Relaxed structures: SrPd2As2

In SrPd2As2, a fraction x of the Sr atoms was replaced by Ba. Every composition used one cell of 10 atoms with 2 of these sites, and the atoms and the lattice relaxed.

BaPd2As2 (Fmmm), relaxed in PBEsol (VASP):
{"group": "Fmmm", "cell": {"a": 6.273, "b": 6.295, "c": 10.437}, "sites": [["As", "8i", 0, 0, 0.3701], ["Ba", "4a", 0, 0, 0], ["Pd", "8f", 0.25, 0.25, 0.25]]}
